Crystal record: Ti5Ag3Ga2 (P3m1)

Ti5Ag3Ga2 was modelled from Ti5Cu3Al2 (P3m1; itself made from Ti by substitution) by replacing Al by Ga, then replacing Cu by Ag.

How was it computed?
Structure relaxed by r2SCAN in our DFT code. Relaxed separately: PBEsol (our DFT code).

Computing times, on virtual CPUs of a shared AMD EPYC server
Method | k-points | One run
r2SCAN (our DFT code) | 13×13×2 | 2.1 min on 4 CPUs
r2SCAN (VASP) | 13×13×2 | not given
PBEsol (our DFT code) | 13×13×2 | 2 min on 1 CPU
r2SCAN (our DFT code, second run) | 13×13×2 | 2 min on 2 CPUs
One run is the wall time to compute the 10-atom cell from scratch, at fixed geometry with those k-points, plus any analysis of its bands, orbitals and charges, which differs between methods.

r2SCAN tends to overstate a metal's moments. The spins were started parallel, and another order may lie lower.

Where are the atoms?
The crystal is trigonal (P3m1). Its primitive cell in JSON:
{"lattice_angstrom": [[2.9178, 0.0, 0.0], [-1.4589, 2.5269, 0.0], [0.0, 0.0, 22.9361]], "species": ["Ga", "Ga", "Ti", "Ti", "Ti", "Ti", "Ti", "Ag", "Ag", "Ag"], "fractional": [[0.3333, 0.6667, 0.0468], [0.3333, 0.6667, 0.6507], [0.3333, 0.6667, 0.2475], [0.3333, 0.6667, 0.4565], [0.6667, 0.3333, 0.5534], [0.3333, 0.6667, 0.8529], [0.6667, 0.3333, 0.9496], [0.6667, 0.3333, 0.1441], [0.6667, 0.3333, 0.3504], [0.6667, 0.3333, 0.748]]}

What does the calculation predict?
Property | r2SCAN | PBEsol
Formation energy (eV/atom) | −0.030 | −0.067
Spin moment per atom (μB) | 0.12 | 0.06
Volume per atom (Å³) | 16.91 | 16.38

It has no band gap in r2SCAN, and the states at the Fermi level are mainly Ti d. The hybrid HSE06 in our DFT code has no result, as its electronic state failed the program's own checks.

What is known of its stability?
At 0 K, the machine-learned potential PET-OMat-S finds it unstable, with imaginary vibration in a supercell of 40 atoms (down to 43i cm⁻¹).